Relaxed structures: In2NAs

Films of In2NAs with (11-20) faces were cut to different thicknesses. Each has the bulk's composition, and bare surfaces. Indices refer to the conventional cell of the ordered crystal (P3m1). The in-plane lattice was held at the bulk's, and all atoms relaxed.

The (11-20) surface of In2NAs (P3m1), 3.9 Å film, relaxed in PBE (VASP):
8
Lattice="6.6633 0 0 0 6.8051 0 0 0 14.9645" pbc="T T F"
As 0.929 3.647 5.869
In 3.276 3.688 7.03
N 4.355 5.425 7.353
In 6.425 5.387 7.439
In 6.425 1.985 7.525
N 4.355 2.022 7.611
In 3.276 0.286 7.935
As 0.929 0.244 9.095

The (11-20) surface of In2NAs (P3m1), 5.9 Å film, relaxed in PBE (VASP):
12
Lattice="6.6633 0 0 0 6.8051 0 0 0 16.9289" pbc="T T F"
As 0.857 3.14 6.007
In 6.367 5.396 6.65
N 4.284 5.62 6.77
In 3.287 3.76 6.891
As 0.961 0.064 8.464
In 3.723 0.124 8.464
N 4.216 2.357 8.464
In 6.469 2.453 8.464
In 3.287 3.76 10.038
N 4.284 5.62 10.159
In 6.367 5.396 10.279
As 0.857 3.14 10.922

The (11-20) surface of In2NAs (P3m1), 7.9 Å film, relaxed in PBE (VASP):
16
Lattice="6.6633 0 0 0 6.8051 0 0 0 18.8934" pbc="T T F"
As 0.869 3.235 5.825
In 6.37 5.354 6.801
N 4.295 5.51 7.043
In 3.181 3.707 7.051
In 6.423 2.379 8.156
N 4.216 2.32 8.425
In 3.691 0.117 8.531
As 0.927 0.06 8.555
As 0.927 3.463 10.338
In 3.691 3.52 10.363
N 4.216 5.722 10.468
In 6.423 5.782 10.738
In 3.181 0.305 11.842
N 4.295 2.108 11.85
In 6.37 1.952 12.093
As 0.869 6.637 13.069
